Relaxed structures: WMoTe4

In a sheet of WMoTe4, one Mo atom in 6 was replaced by In, Sb or Bi. All runs used one cell of 36 atoms, in which the atoms and the in-plane lattice relaxed.

In substituting for Mo in a sheet of WMoTe4, 1 in 6, relaxed in PBE:
36
Lattice="10.5935 6.4405 0 -10.5935 6.4405 0 0 0 17.1541" pbc="T T F"
Te -7.104 4.424 6.537
Te -3.605 4.6 6.473
Te 7.136 4.6 6.473
Te 0.041 10.865 6.537
Te -0.152 4.62 6.56
Te 3.683 4.62 6.56
Te -8.828 7.45 6.898
Te -1.778 1.376 7.105
Te -5.284 7.817 7.105
Te -1.857 7.881 7.062
Te 5.388 7.881 7.062
Te 1.766 7.666 7.192
In 1.766 3.505 8.525
Mo -5.297 3.918 8.47
Mo -1.968 3.894 8.487
Mo 5.499 3.894 8.487
Mo 1.766 10.248 8.533
Mo -1.766 10.358 8.47
W -0.344 6.272 8.617
W 3.875 6.272 8.617
W -7.042 6.174 8.65
W -3.572 6.224 8.683
W 7.103 6.224 8.683
W -0.02 12.615 8.65
Te -0.214 2.192 10.12
Te -3.554 2.276 10.116
Te -6.848 8.633 10.12
Te -3.508 8.716 10.116
Te -0.095 8.726 10.071
Te 3.626 8.726 10.071
Te 1.766 5.845 10.386
Te -8.828 5.576 10.615
Te -5.295 5.542 10.654
Te -1.843 5.486 10.681
Te 5.375 5.486 10.681
Te 8.826 5.542 10.654

Sb substituting for Mo in a sheet of WMoTe4, 1 in 6, relaxed in PBE:
36
Lattice="10.6661 6.4682 0 -10.6661 6.4682 0 0 0 17.1541" pbc="T T F"
Te -7.127 4.441 6.533
Te -3.623 4.646 6.484
Te 7.179 4.646 6.484
Te 0.016 10.909 6.533
Te -0.146 4.642 6.622
Te 3.702 4.642 6.622
Te -8.888 7.439 6.903
Te -1.903 7.932 7.043
Te 5.458 7.932 7.043
Te -1.802 1.393 7.108
Te -5.309 7.861 7.108
Te 1.778 7.723 7.194
Sb 1.778 3.328 8.549
Mo -5.314 3.936 8.475
Mo -1.997 3.925 8.504
Mo 5.552 3.925 8.504
Mo 1.778 10.303 8.508
Mo -1.797 10.404 8.475
W -7.034 6.182 8.643
W -0.399 6.346 8.614
W 3.955 6.346 8.614
W -0.077 12.65 8.643
W -3.593 6.268 8.693
W 7.148 6.268 8.693
Te -0.278 2.189 10.122
Te -3.619 2.301 10.119
Te -6.832 8.657 10.122
Te -3.492 8.769 10.119
Te -0.074 8.782 10.064
Te 3.629 8.782 10.064
Te 1.778 5.777 10.253
Te -8.888 5.606 10.571
Te -1.862 5.531 10.687
Te 5.418 5.531 10.687
Te -5.317 5.553 10.663
Te 8.872 5.553 10.663
